Relaxed structures: TiBr2I2

Shear strain was applied to TiBr2I2 between [001] and [100]. The strain is the decrease of the right angle between them, in hundredths of a radian. Indices refer to the conventional cell of the ordered crystal (Cmmm). Only the atoms relaxed in the strained cells.

TiBr2I2 (Cmmm), relaxed in HSE06+D3 (VASP):
{"group": "Cmmm", "cell": {"a": 8.601, "b": 10.005, "c": 3.925}, "sites": [["Br", "4g", 0.2216, 0.5, 0], ["I", "4j", 0, 0.1985, 0.5], ["Ti", "2a", 0, 0, 0]]}

TiBr2I2 (Cmmm), relaxed in rev-vdW-DF2 (Quantum ESPRESSO):
{"group": "Cmmm", "cell": {"a": 8.492, "b": 9.679, "c": 3.912}, "sites": [["Br", "4g", 0.2145, 0.5, 0], ["I", "4j", 0, 0.2077, 0.5], ["Ti", "2a", 0, 0, 0]]}

TiBr2I2 (Cmmm), +1.8% shear strain between [001] and [100], relaxed in HSE06+D3 (VASP):
{"group": "C2/m", "cell": {"a": 8.601, "b": 10.007, "c": 3.925, "beta": 91.03}, "sites": [["Br", "4i", 0.2216, 0.5, 0.9898], ["I", "4h", 0, 0.1985, 0.5], ["Ti", "2a", 0, 0, 0]]}

TiBr2I2 (Cmmm), +1.8% shear strain between [001] and [100], relaxed in rev-vdW-DF2 (Quantum ESPRESSO):
{"group": "C2/m", "cell": {"a": 8.493, "b": 9.679, "c": 3.912, "beta": 91.03}, "sites": [["Br", "4i", 0.2145, 0.5, 0.9909], ["I", "4h", 0, 0.2076, 0.5], ["Ti", "2a", 0, 0, 0]]}

TiBr2I2 (Cmmm), +1.8% shear strain between [001] and [100], relaxed in r2SCAN+D3(BJ) (VASP):
{"group": "C2/m", "cell": {"a": 8.48, "b": 9.71, "c": 3.921, "beta": 91.03}, "sites": [["Br", "4i", 0.2151, 0.5, 0.9909], ["I", "4h", 0, 0.2059, 0.5], ["Ti", "2a", 0, 0, 0]]}

TiBr2I2 (Cmmm), +3.6% shear strain between [001] and [100], relaxed in HSE06+D3 (VASP):
{"group": "C2/m", "cell": {"a": 8.602, "b": 10.007, "c": 3.926, "beta": 92.06}, "sites": [["Br", "4i", 0.2215, 0.5, 0.9799], ["I", "4h", 0, 0.1984, 0.5], ["Ti", "2a", 0, 0, 0]]}

TiBr2I2 (Cmmm), +3.6% shear strain between [001] and [100], relaxed in rev-vdW-DF2 (Quantum ESPRESSO):
{"group": "C2/m", "cell": {"a": 8.494, "b": 9.679, "c": 3.913, "beta": 92.06}, "sites": [["Br", "4i", 0.2144, 0.5, 0.982], ["I", "4h", 0, 0.2076, 0.5], ["Ti", "2a", 0, 0, 0]]}

TiBr2I2 (Cmmm), +3.6% shear strain between [001] and [100], relaxed in r2SCAN+D3(BJ) (VASP):
{"group": "C2/m", "cell": {"a": 8.481, "b": 9.71, "c": 3.921, "beta": 92.06}, "sites": [["Br", "4i", 0.215, 0.5, 0.9821], ["I", "4h", 0, 0.2058, 0.5], ["Ti", "2a", 0, 0, 0]]}

TiBr2I2 (Cmmm), +5.4% shear strain between [001] and [100], relaxed in HSE06+D3 (VASP):
{"group": "C2/m", "cell": {"a": 8.604, "b": 10.007, "c": 3.927, "beta": 93.09}, "sites": [["Br", "4i", 0.2213, 0.5, 0.9698], ["I", "4h", 0, 0.1983, 0.5], ["Ti", "2a", 0, 0, 0]]}

TiBr2I2 (Cmmm), +5.4% shear strain between [001] and [100], relaxed in rev-vdW-DF2 (Quantum ESPRESSO):
{"group": "C2/m", "cell": {"a": 8.495, "b": 9.679, "c": 3.914, "beta": 93.09}, "sites": [["Br", "4i", 0.2142, 0.5, 0.9729], ["I", "4h", 0, 0.2074, 0.5], ["Ti", "2a", 0, 0, 0]]}

TiBr2I2 (Cmmm), +5.4% shear strain between [001] and [100], relaxed in r2SCAN+D3(BJ) (VASP):
{"group": "C2/m", "cell": {"a": 8.482, "b": 9.71, "c": 3.922, "beta": 93.09}, "sites": [["Br", "4i", 0.2148, 0.5, 0.9727], ["I", "4h", 0, 0.2057, 0.5], ["Ti", "2a", 0, 0, 0]]}
